Relaxed structures: PtAg3

In PtAg3, every Pt atom was replaced by Li, Zn or Cd. Each began in the structure of PtAg3, and the atoms and the lattice relaxed within its symmetry.

PtAg3 (Pm-3m), relaxed in PBEsol (VASP):
{"group": "Pm-3m", "cell": {"a": 4.008}, "sites": [["Ag", "3c", 0, 0.5, 0.5], ["Pt", "1a", 0, 0, 0]]}

PtAg3 (Pm-3m), relaxed in WC (GPAW):
{"group": "Pm-3m", "cell": {"a": 4.02}, "sites": [["Ag", "3c", 0, 0.5, 0.5], ["Pt", "1a", 0, 0, 0]]}

PtAg3 (Pm-3m), relaxed in MS-PBEl (VASP):
{"group": "Pm-3m", "cell": {"a": 4.034}, "sites": [["Ag", "3c", 0, 0.5, 0.5], ["Pt", "1a", 0, 0, 0]]}

PtAg3 (Pm-3m), relaxed in vdW-DF-cx (SIESTA):
{"group": "Pm-3m", "cell": {"a": 4.036}, "sites": [["Ag", "3c", 0, 0.5, 0.5], ["Pt", "1a", 0, 0, 0]]}

LiAg3 (Pm-3m), relaxed in PBEsol (VASP):
{"group": "Pm-3m", "cell": {"a": 3.993}, "sites": [["Ag", "3c", 0, 0.5, 0.5], ["Li", "1a", 0, 0, 0]]}

LiAg3 (Pm-3m), relaxed in WC (GPAW):
{"group": "Pm-3m", "cell": {"a": 4.007}, "sites": [["Ag", "3c", 0, 0.5, 0.5], ["Li", "1a", 0, 0, 0]]}

LiAg3 (Pm-3m), relaxed in MS-PBEl (VASP):
{"group": "Pm-3m", "cell": {"a": 4.034}, "sites": [["Ag", "3c", 0, 0.5, 0.5], ["Li", "1a", 0, 0, 0]]}

LiAg3 (Pm-3m), relaxed in HSE06 (VASP):
{"group": "Pm-3m", "cell": {"a": 4.083}, "sites": [["Ag", "3c", 0, 0.5, 0.5], ["Li", "1a", 0, 0, 0]]}

LiAg3 (Pm-3m), relaxed in vdW-DF-cx (SIESTA):
{"group": "Pm-3m", "cell": {"a": 4.023}, "sites": [["Ag", "3c", 0, 0.5, 0.5], ["Li", "1a", 0, 0, 0]]}

ZnAg3 (Pm-3m), relaxed in PBEsol (VASP):
{"group": "Pm-3m", "cell": {"a": 3.999}, "sites": [["Ag", "3c", 0, 0.5, 0.5], ["Zn", "1a", 0, 0, 0]]}

ZnAg3 (Pm-3m), relaxed in WC (GPAW):
{"group": "Pm-3m", "cell": {"a": 4.007}, "sites": [["Ag", "3c", 0, 0.5, 0.5], ["Zn", "1a", 0, 0, 0]]}

ZnAg3 (Pm-3m), relaxed in MS-PBEl (VASP):
{"group": "Pm-3m", "cell": {"a": 4.034}, "sites": [["Ag", "3c", 0, 0.5, 0.5], ["Zn", "1a", 0, 0, 0]]}

ZnAg3 (Pm-3m), relaxed in HSE06 (VASP):
{"group": "Pm-3m", "cell": {"a": 4.077}, "sites": [["Ag", "3c", 0, 0.5, 0.5], ["Zn", "1a", 0, 0, 0]]}

ZnAg3 (Pm-3m), relaxed in vdW-DF-cx (SIESTA):
{"group": "Pm-3m", "cell": {"a": 4.017}, "sites": [["Ag", "3c", 0, 0.5, 0.5], ["Zn", "1a", 0, 0, 0]]}

CdAg3 (Pm-3m), relaxed in PBEsol (VASP):
{"group": "Pm-3m", "cell": {"a": 4.11}, "sites": [["Ag", "3c", 0, 0.5, 0.5], ["Cd", "1a", 0, 0, 0]]}

CdAg3 (Pm-3m), relaxed in WC (GPAW):
{"group": "Pm-3m", "cell": {"a": 4.114}, "sites": [["Ag", "3c", 0, 0.5, 0.5], ["Cd", "1a", 0, 0, 0]]}

CdAg3 (Pm-3m), relaxed in MS-PBEl (VASP):
{"group": "Pm-3m", "cell": {"a": 4.152}, "sites": [["Ag", "3c", 0, 0.5, 0.5], ["Cd", "1a", 0, 0, 0]]}

CdAg3 (Pm-3m), relaxed in HSE06 (VASP):
{"group": "Pm-3m", "cell": {"a": 4.191}, "sites": [["Ag", "3c", 0, 0.5, 0.5], ["Cd", "1a", 0, 0, 0]]}

CdAg3 (Pm-3m), relaxed in vdW-DF-cx (SIESTA):
{"group": "Pm-3m", "cell": {"a": 4.13}, "sites": [["Ag", "3c", 0, 0.5, 0.5], ["Cd", "1a", 0, 0, 0]]}

LiAg3 (Pm-3m), held on the lattice of PtAg3, relaxed in PBEsol (VASP):
{"group": "Pm-3m", "cell": {"a": 4.008}, "sites": [["Ag", "3c", 0, 0.5, 0.5], ["Li", "1a", 0, 0, 0]]}

LiAg3 (Pm-3m), held on the lattice of PtAg3, relaxed in WC (GPAW):
{"group": "Pm-3m", "cell": {"a": 4.02}, "sites": [["Ag", "3c", 0, 0.5, 0.5], ["Li", "1a", 0, 0, 0]]}

LiAg3 (Pm-3m), held on the lattice of PtAg3, relaxed in MS-PBEl (VASP):
{"group": "Pm-3m", "cell": {"a": 4.034}, "sites": [["Ag", "3c", 0, 0.5, 0.5], ["Li", "1a", 0, 0, 0]]}

LiAg3 (Pm-3m), held on the lattice of PtAg3, relaxed in HSE06 (VASP):
{"group": "Pm-3m", "cell": {"a": 4.069}, "sites": [["Ag", "3c", 0, 0.5, 0.5], ["Li", "1a", 0, 0, 0]]}

LiAg3 (Pm-3m), held on the lattice of PtAg3, relaxed in vdW-DF-cx (SIESTA):
{"group": "Pm-3m", "cell": {"a": 4.036}, "sites": [["Ag", "3c", 0, 0.5, 0.5], ["Li", "1a", 0, 0, 0]]}
